Relaxed structures: Sr2BN2F

The amount of Al in Sr2BN2F was varied, by putting it in place of one B atom in cells of 48 and 24 atoms. In each cell the atoms and the lattice relaxed.

Sr2BN2F (Pnma), relaxed in HSE06:
{"group": "Pnma", "cell": {"a": 9.86, "b": 3.909, "c": 10.23}, "sites": [["B", "4c", 0.2295, 0.25, 0.1732], ["F", "4c", 0.0455, 0.75, 0.3987], ["N", "4c", 0.1485, 0.25, 0.0672], ["N", "4c", 0.1836, 0.75, 0.7721], ["Sr", "4c", 0.0278, 0.25, 0.839], ["Sr", "4c", 0.1769, 0.25, 0.4794]]}

Sr2BN2F (Pnma), relaxed in PBEsol:
{"group": "Pnma", "cell": {"a": 9.788, "b": 3.872, "c": 10.147}, "sites": [["B", "4c", 0.2292, 0.25, 0.1728], ["F", "4c", 0.0462, 0.75, 0.3989], ["N", "4c", 0.1472, 0.25, 0.0652], ["N", "4c", 0.182, 0.75, 0.7726], ["Sr", "4c", 0.0257, 0.25, 0.8388], ["Sr", "4c", 0.177, 0.25, 0.48]]}

Al substituting for B in Sr2BN2F (Pnma), 12.5% Al, relaxed in HSE06:
48
Lattice="0 -7.8272 0 9.8705 0 -0.0772 -0.0801 3.9136 10.4164" pbc="T T T"
Sr 6.711 -2.935 0.242
N 1.615 -6.849 0.639
N 1.567 -2.935 0.645
F 5.398 -4.956 1.056
F 5.398 -0.914 1.056
Sr 9.664 -4.861 1.557
Sr 9.664 -1.009 1.557
B 2.298 -6.849 1.798
N 8.265 -6.849 1.774
B 2.28 -2.935 1.786
N 8.05 -2.935 2.365
N 3.018 -2.935 2.888
N 3.02 0.978 2.911
Al 7.214 0.978 3.095
B 7.195 -2.935 3.385
Sr 4.532 -4.88 3.557
Sr 4.532 -0.991 3.557
F 0.307 -4.908 4.195
F 0.307 -0.962 4.195
N 6.386 -2.935 4.473
N 6.333 0.978 4.572
Sr 1.616 -2.935 4.989
Sr 1.637 0.978 5.002
Sr 8.034 -4.861 5.515
Sr 8.034 -1.01 5.515
N 3.365 -4.879 5.886
N 3.365 -0.992 5.886
F 9.34 0.978 6.246
F 9.365 -2.935 6.284
Sr 5.088 -2.935 6.82
Sr 5.106 0.978 6.898
B 2.594 -4.879 6.992
B 2.594 -0.991 6.992
N 6.622 -4.857 7.595
N 6.622 -1.013 7.595
N 1.774 -0.988 8.032
N 1.774 2.945 8.032
B 7.544 -0.908 8.546
B 7.544 2.865 8.546
Sr 0.251 0.978 8.74
Sr 0.255 -2.935 8.787
F 4.391 -2.935 9.248
F 4.47 0.978 9.364
N 8.392 -0.874 9.584
N 8.392 2.831 9.584
Sr 3.16 -0.986 10.145
Sr 3.16 2.943 10.145
Sr 6.653 -2.935 10.284

Al substituting for B in Sr2BN2F (Pnma), 12.5% Al, relaxed in PBEsol:
48
Lattice="0 -7.7568 0 9.7841 0 -0.077 -0.0797 3.8784 10.34" pbc="T T T"
Sr 6.654 -2.909 0.247
N 1.588 -6.787 0.612
N 1.549 -2.909 0.609
F 5.359 -4.919 1.051
F 5.359 -0.898 1.051
Sr 9.605 -4.812 1.553
Sr 9.605 -1.006 1.553
N 8.221 -6.787 1.737
B 2.277 -6.787 1.777
B 2.263 -2.909 1.76
N 8.001 -2.909 2.353
N 3.002 -2.909 2.872
N 3.006 0.97 2.897
Al 7.154 0.97 3.063
B 7.132 -2.909 3.373
Sr 4.511 -4.836 3.526
Sr 4.511 -0.981 3.526
F 0.307 -4.863 4.165
F 0.307 -0.955 4.165
N 6.314 -2.909 4.463
N 6.27 0.97 4.556
Sr 1.6 -2.909 4.957
Sr 1.619 0.97 4.968
Sr 7.962 -4.819 5.469
Sr 7.962 -0.998 5.469
N 3.342 -4.837 5.818
N 3.342 -0.98 5.818
F 9.278 -2.909 6.239
F 9.254 0.97 6.201
Sr 5.023 -2.909 6.768
B 2.568 -4.835 6.933
B 2.568 -0.983 6.933
Sr 5.04 0.97 6.852
N 6.547 -4.814 7.533
N 6.547 -1.004 7.533
N 1.743 -0.983 7.98
N 1.743 2.922 7.98
B 7.475 -0.892 8.492
B 7.475 2.832 8.492
Sr 0.226 -2.909 8.723
Sr 0.233 0.97 8.672
F 4.343 -2.909 9.175
F 4.431 0.97 9.301
N 8.324 -0.861 9.542
N 8.324 2.8 9.542
Sr 3.134 -0.979 10.073
Sr 3.134 2.918 10.073
Sr 6.59 -2.909 10.201

Al substituting for B in Sr2BN2F (Pnma), 12.5% Al, relaxed in r2SCAN:
48
Lattice="0 -7.8297 0 9.8601 0 -0.0734 -0.0761 3.9148 10.3932" pbc="T T T"
Sr 6.701 -2.936 0.248
N 1.599 -6.851 0.625
N 1.558 -2.936 0.626
F 5.396 -4.959 1.047
F 5.396 -0.913 1.047
Sr 9.674 -4.86 1.568
Sr 9.674 -1.013 1.568
B 2.292 -6.851 1.782
N 8.27 -6.851 1.774
B 2.277 -2.936 1.766
N 8.055 -2.936 2.383
N 3.022 -2.936 2.867
N 3.025 0.979 2.893
Al 7.217 0.979 3.1
B 7.187 -2.936 3.396
Sr 4.547 -4.881 3.539
Sr 4.547 -0.991 3.539
F 0.313 -4.908 4.193
F 0.313 -0.964 4.193
N 6.369 -2.936 4.479
N 6.325 0.979 4.576
Sr 1.612 -2.936 4.981
Sr 1.633 0.979 4.993
Sr 8.032 -4.862 5.509
Sr 8.032 -1.01 5.509
N 3.373 -4.882 5.858
N 3.373 -0.99 5.858
F 9.329 0.979 6.231
F 9.354 -2.936 6.272
Sr 5.068 -2.936 6.811
Sr 5.086 0.979 6.894
B 2.596 -4.881 6.963
B 2.596 -0.991 6.963
N 6.607 -4.857 7.598
N 6.607 -1.015 7.598
N 1.767 -0.991 8
N 1.767 2.949 8
B 7.54 -0.906 8.544
B 7.54 2.863 8.544
Sr 0.244 0.979 8.712
Sr 0.237 -2.936 8.764
F 4.378 -2.936 9.232
F 4.464 0.979 9.354
N 8.394 -0.873 9.581
N 8.394 2.83 9.581
Sr 3.163 -0.987 10.124
Sr 3.163 2.944 10.124
Sr 6.638 -2.936 10.263

Al substituting for B in Sr2BN2F (Pnma), 25% Al, relaxed in HSE06:
24
Lattice="0 -3.9225 0 -9.7867 0 0.1868 0.1931 0 -10.7009" pbc="T T T"
Sr -2.869 -2.942 -10.598
N -7.888 -2.942 -9.927
F -4.223 -0.981 -9.488
Sr 0.065 -0.981 -9.084
B -7.308 -2.942 -8.714
N -1.379 -2.942 -8.674
N -6.738 -2.942 -7.512
Al -2.401 -2.942 -7.318
Sr -5.234 -0.981 -6.831
F -9.495 -0.981 -6.13
N -3.344 -2.942 -5.863
Sr -8.142 -2.942 -5.425
Sr -1.752 -0.981 -4.766
N -6.415 -0.981 -4.521
F -0.403 -2.942 -4.103
Sr -4.7 -2.942 -3.48
B -7.138 -0.981 -3.379
N -3.187 -0.981 -2.729
N -7.878 -0.981 -2.282
B -2.218 -0.981 -1.816
Sr -9.381 -2.942 -1.515
F -5.275 -2.942 -1.03
N -1.318 -0.981 -0.824
Sr -6.503 -0.981 -0.16

Al substituting for B in Sr2BN2F (Pnma), 25% Al, relaxed in PBEsol:
24
Lattice="0 -3.8866 0 -9.7082 0 0.1847 0.191 0 -10.6086" pbc="T T T"
Sr -2.852 -2.915 -10.509
N -7.836 -2.915 -9.87
F -4.182 -0.972 -9.402
Sr 0.095 -0.972 -8.992
B -7.248 -2.915 -8.652
N -1.344 -2.915 -8.615
N -6.675 -2.915 -7.442
Al -2.374 -2.915 -7.248
Sr -5.171 -0.972 -6.786
F -9.42 -0.972 -6.085
N -3.33 -2.915 -5.785
Sr -8.08 -2.915 -5.374
Sr -1.742 -0.972 -4.717
N -6.352 -0.972 -4.511
F -0.403 -2.915 -4.065
Sr -4.687 -2.915 -3.452
B -7.081 -0.972 -3.363
N -3.185 -0.972 -2.696
N -7.831 -0.972 -2.262
B -2.199 -0.972 -1.788
Sr -9.325 -2.915 -1.5
F -5.243 -2.915 -1.024
N -1.292 -0.972 -0.789
Sr -6.451 -0.972 -0.16

Al substituting for B in Sr2BN2F (Pnma), 25% Al, relaxed in r2SCAN:
24
Lattice="0 -3.9256 0 -9.7813 0 0.1781 0.1842 0 -10.6644" pbc="T T T"
Sr -2.89 -2.944 -10.562
N -7.904 -2.944 -9.918
F -4.232 -0.981 -9.463
Sr 0.08 -0.981 -9.033
B -7.313 -2.944 -8.708
N -1.376 -2.944 -8.642
N -6.736 -2.944 -7.506
Al -2.395 -2.944 -7.278
Sr -5.217 -0.981 -6.838
F -9.49 -0.981 -6.116
N -3.35 -2.944 -5.826
Sr -8.143 -2.944 -5.408
Sr -1.75 -0.981 -4.735
N -6.399 -0.981 -4.533
F -0.409 -2.944 -4.091
Sr -4.718 -2.944 -3.471
B -7.131 -0.981 -3.394
N -3.205 -0.981 -2.691
N -7.886 -0.981 -2.304
B -2.216 -0.981 -1.794
Sr -9.393 -2.944 -1.519
F -5.287 -2.944 -1.027
N -1.305 -0.981 -0.808
Sr -6.502 -0.981 -0.173
